Relaxed structures: Li3VOF5

One point defect at a time was put into Li3VOF5: Li vacancy (site 1 of 3); Li vacancy (site 2 of 3); F vacancy (site 3 of 5). The perfect cell has 30 atoms. Its lattice was held, and the atoms relaxed.

Li3VOF5 (P1), spin-polarized, relaxed in PBEsol:
30
Lattice="3.5373 -1.9621 4.6417 -3.2298 2.7109 4.6473 -4.5668 -6.4525 4.5306" pbc="T T T"
F -1.017 -1.347 1.153
Li 0.399 -1.845 2.454
F 2.017 -1.468 3.425
F -0.806 -3.403 3.458
F -0.534 -0.528 3.515
Li -2.14 -4.659 4.501
Li -4.586 -6.403 4.569
Li -1.439 -1.852 4.645
O -2.975 -6.549 5.763
F -2.437 -3.249 5.759
O 0.172 -1.997 5.839
O -4.785 -1.937 5.804
F -0.638 -5.261 5.948
F -2.448 -0.648 5.989
V -1.712 -6.612 6.77
V 1.435 -2.061 6.846
V -3.522 -2 6.811
Li -5.977 -3.686 7.026
Li -1.02 -3.746 7.061
F 0.597 -3.369 8.032
F -4.36 -3.308 7.996
F -2.225 -5.305 8.064
F -1.953 -2.429 8.122
F 0.922 -0.753 8.14
Li -3.56 -6.56 9.107
Li -0.413 -2.009 9.183
Li -2.858 -3.753 9.252
F -3.856 -5.15 10.366
F -2.057 -7.162 10.555
F -3.373 -4.33 12.729

A neutral Li vacancy (site 1 of 3) in Li3VOF5 (P1), 30-atom cell, spin-polarized, relaxed in PBEsol:
29
Lattice="3.5373 -1.9621 4.6417 -3.2298 2.7109 4.6473 -4.5668 -6.4525 4.5306" pbc="T T T"
F -1.013 -1.36 1.17
Li 0.249 -1.983 2.728
F 2.035 -1.498 3.373
F -0.452 -0.379 3.409
Li -2.195 -4.421 4.372
Li -4.591 -6.376 4.585
Li 0.879 -0.152 4.658
O -2.956 -6.506 5.741
F -2.537 -3.362 5.844
O -4.774 -1.969 5.79
O 0.27 -1.985 5.822
F -0.634 -5.265 6.03
F -2.51 -0.667 6.073
V -1.748 -6.595 6.784
Li -0.897 -3.528 6.828
V -3.507 -2.052 6.779
V 1.491 -2.07 6.87
Li -6.006 -3.715 7.074
F -4.336 -3.32 7.969
F 0.633 -3.333 7.965
F -2.298 -5.395 8.108
F -1.914 -2.456 8.107
F -4.016 -0.796 8.076
F 0.949 -0.741 8.116
Li -2.84 -3.785 9.202
Li -0.326 -2.064 9.205
F -3.892 -5.123 10.404
F -2.062 -7.141 10.536
F -3.376 -4.327 12.738

A neutral Li vacancy (site 1 of 3) in Li3VOF5 (P1), 30-atom cell, spin-polarized, relaxed in r2SCAN:
29
Lattice="3.5406 -1.9574 4.6366 -3.2293 2.7124 4.643 -4.507 -6.3579 4.5101" pbc="T T T"
F -1.021 -1.359 1.181
Li 0.274 -1.925 2.707
F 2.021 -1.469 3.414
F -0.453 -0.35 3.414
Li -2.106 -4.404 4.393
Li -4.534 -6.264 4.569
Li 0.896 -0.16 4.642
O -2.907 -6.434 5.716
F -2.498 -3.311 5.839
O 0.261 -1.982 5.83
O -4.715 -1.897 5.758
F -0.572 -5.193 5.925
F -2.46 -0.61 6.054
V -1.683 -6.514 6.742
V -3.459 -1.99 6.747
Li -0.934 -3.605 6.938
V 1.477 -2.07 6.866
Li -5.975 -3.643 7.055
F -4.295 -3.259 7.925
F -2.176 -5.231 8.041
F 0.634 -3.324 7.981
F -3.985 -0.739 8.037
F -1.889 -2.378 8.098
F 0.929 -0.727 8.107
Li -2.813 -3.706 9.191
Li -0.316 -1.997 9.182
F -3.821 -5.06 10.364
F -2.009 -7.048 10.511
F -3.306 -4.226 12.697

A neutral Li vacancy (site 2 of 3) in Li3VOF5 (P1), 30-atom cell, spin-polarized, relaxed in PBEsol:
29
Lattice="3.5373 -1.9621 4.6417 -3.2298 2.7109 4.6473 -4.5668 -6.4525 4.5306" pbc="T T T"
F 2.076 -1.388 3.421
F -0.639 -0.408 3.539
Li -2.159 -4.689 4.535
Li -1.368 -1.874 4.528
Li 0.902 -0.183 4.517
Li -4.573 -6.396 4.564
O -2.921 -6.435 5.721
F 2.44 -3.227 5.736
F -2.44 -3.269 5.823
O 0.181 -1.916 5.842
O -4.79 -2.039 5.866
F -0.595 -5.301 5.994
F -2.53 -0.727 5.956
V -1.729 -6.631 6.771
V -3.508 -2.001 6.84
V 1.46 -2.048 6.826
Li -5.946 -3.663 7.021
Li -1.039 -3.783 7.112
F -2.178 -5.298 8.039
F -4.293 -3.368 7.996
F 0.614 -3.372 7.952
F 0.892 -0.741 8.111
F -1.935 -2.437 8.165
F -4.122 -0.831 8.157
Li -0.34 -1.925 9.222
Li -2.849 -3.752 9.274
F -3.912 -5.164 10.377
F -2.053 -7.14 10.57
F -3.323 -4.326 12.71

A neutral Li vacancy (site 2 of 3) in Li3VOF5 (P1), 30-atom cell, spin-polarized, relaxed in r2SCAN:
29
Lattice="3.5406 -1.9574 4.6366 -3.2293 2.7124 4.643 -4.507 -6.3579 4.5101" pbc="T T T"
F 2.069 -1.418 3.422
F -0.612 -0.386 3.534
Li -4.522 -6.311 4.541
Li -2.121 -4.616 4.52
Li -1.347 -1.838 4.531
Li 0.929 -0.176 4.515
O -2.877 -6.365 5.7
F 2.457 -3.232 5.73
F -2.423 -3.214 5.806
O -4.746 -1.939 5.844
O 0.195 -1.92 5.849
F -2.47 -0.668 5.943
F -0.564 -5.223 5.963
V -1.689 -6.561 6.746
V 1.481 -2.044 6.818
V -3.473 -1.928 6.822
Li -5.923 -3.607 7.026
Li -1.005 -3.714 7.083
F -2.15 -5.225 8.019
F 0.635 -3.352 7.968
F -4.265 -3.295 7.972
F -1.9 -2.375 8.14
F -4.084 -0.76 8.146
F 0.921 -0.711 8.095
Li -2.811 -3.684 9.245
Li -0.31 -1.91 9.21
F -3.858 -5.087 10.354
F -1.984 -7.038 10.521
F -3.278 -4.229 12.683

A neutral F vacancy (site 3 of 5) in Li3VOF5 (P1), 30-atom cell, spin-polarized, relaxed in PBEsol:
29
Lattice="3.5373 -1.9621 4.6417 -3.2298 2.7109 4.6473 -4.5668 -6.4525 4.5306" pbc="T T T"
F -1.073 -1.396 1.207
Li 0.274 -1.894 2.536
F -0.805 -3.413 3.522
F -0.608 -0.548 3.596
Li -2.094 -4.516 4.413
Li -1.44 -1.743 4.764
Li -2.867 2.399 5.014
F -2.497 -3.255 5.743
F -0.763 -5.199 5.753
O 0.119 -2.076 5.903
O -4.86 -1.878 5.878
F -2.485 -0.623 6.006
F -5.423 -5.342 6.146
O -3.035 -6.952 6.488
V -1.418 -6.577 6.842
V 1.376 -2.111 6.91
V -3.508 -2.016 6.855
Li -1.029 -3.676 7.011
Li -3.969 -5.599 7.746
F -4.368 -3.486 7.916
F -2.057 -5.107 8.015
F 0.569 -3.465 8.055
F -1.949 -2.377 8.122
F 0.796 -0.866 8.248
Li -2.751 -3.725 9.236
Li -0.469 -2.149 9.308
F -3.766 -5.074 10.261
Li -2.241 -5.541 11.196
F -3.492 -4.542 12.888

A neutral F vacancy (site 3 of 5) in Li3VOF5 (P1), 30-atom cell, spin-polarized, relaxed in r2SCAN:
29
Lattice="3.5406 -1.9574 4.6366 -3.2293 2.7124 4.643 -4.507 -6.3579 4.5101" pbc="T T T"
F -1.066 -1.399 1.185
Li 0.309 -1.843 2.513
F -0.803 -3.366 3.495
F -0.631 -0.524 3.574
Li -2.039 -4.487 4.45
Li -1.434 -1.735 4.723
Li -2.838 2.452 5.046
F -0.674 -5.106 5.728
F -2.487 -3.21 5.734
O 0.118 -2.071 5.875
O -4.839 -1.841 5.891
F -2.466 -0.602 5.991
F -5.374 -5.241 6.058
O -2.992 -6.826 6.472
V -1.33 -6.494 6.831
V -3.502 -1.97 6.827
V 1.387 -2.091 6.862
Li -1.015 -3.631 7.002
Li -3.851 -5.551 7.762
F -4.306 -3.435 7.909
F -1.984 -4.999 8.013
F 0.564 -3.411 8.054
F -1.938 -2.305 8.103
F 0.825 -0.794 8.182
Li -2.721 -3.689 9.215
Li -0.416 -2.04 9.219
F -3.707 -5.031 10.224
Li -2.31 -5.535 11.331
F -3.353 -4.461 12.869
